CsRbK2Lu4P4O2 (Amm2)

This crystal was modelled from RbKSc2As2O (I4mm) by replacing As by P, then replacing Sc by Lu, then replacing 50% of the Rb by Cs in an ordered pattern.

How was it computed?
VASP relaxed the cell in HSE06, with PBE PAW potentials (O, P, K_sv, Rb_sv, Cs_sv, Lu), a 520 eV cutoff, Gaussian smearing of 0.02 eV, 25% exact exchange screened at 0.2 1/Å, and energies, forces and stresses corrected to twice the k-points along each axis by r2SCAN's change. A copy was also relaxed with r2SCAN (VASP) and the machine-learned potential MACE-MPA-0.

Computing times, on virtual CPUs of a shared AMD EPYC server
Method | k-points | One run
HSE06 (VASP) | 2×2×2 | 12 min on 16 CPUs
r2SCAN (VASP) | 5×4×5 | 4.5 min on 16 CPUs
SCAN+rVV10 (VASP) | 5×4×5 | 8 min on 8 CPUs
MACE-MPA-0 | n/a | under 1 s on 1 CPU
One run is the wall time to compute the 14-atom cell from scratch, at fixed geometry with those k-points, plus any analysis of its bands, orbitals and charges, which differs between methods. Semilocal runs correct the energies, forces and stresses of HSE06 (VASP) for a coarse k-mesh, and a single run's time leaves them out.

The formation energy's elemental references include orthorhombic P. The HSE06 k-mesh is coarse, which can put its gap about 0.1 eV off.

Where are the atoms?
The crystal is orthorhombic, Amm2 (No. 38), with a = 6.406 Å, b = 6.407 Å, c = 17.496 Å. Its sites are O 2a (0, 0, 0.1874), 2b (1/2, 0, 0.6865); K 2a (0, 0, 0.3581), 2b (1/2, 0, 0.8579); Lu 8f (0.250, 0.250, 0.1851); P 2b (1/2, 0, 0.0843), 2a (0, 0, 0.5834), 2b (1/2, 0, 0.2884), 2a (0, 0, 0.7861); Cs 2a (0, 0, 0.9939); Rb 2b (1/2, 0, 0.5011).

What is known of its stability?
At 0 K, MACE-MPA-0 finds no imaginary vibration in a supercell of 56 atoms.

What does the calculation predict?
Property | HSE06 | r2SCAN | MACE-MPA-0
Band gap (eV) | 0.95 | 0.45 | n/a
Formation energy (eV/atom) | −1.592 | −1.696 | −1.474
Volume per atom (Å³) | 25.65 | 25.52 | 25.90
Bulk modulus (GPa) | n/a | n/a | 29

In HSE06 the gap is indirect; the conduction edge is mainly Lu d. PBEsol in the program VASP disagrees on the band gap, giving 0.00 eV.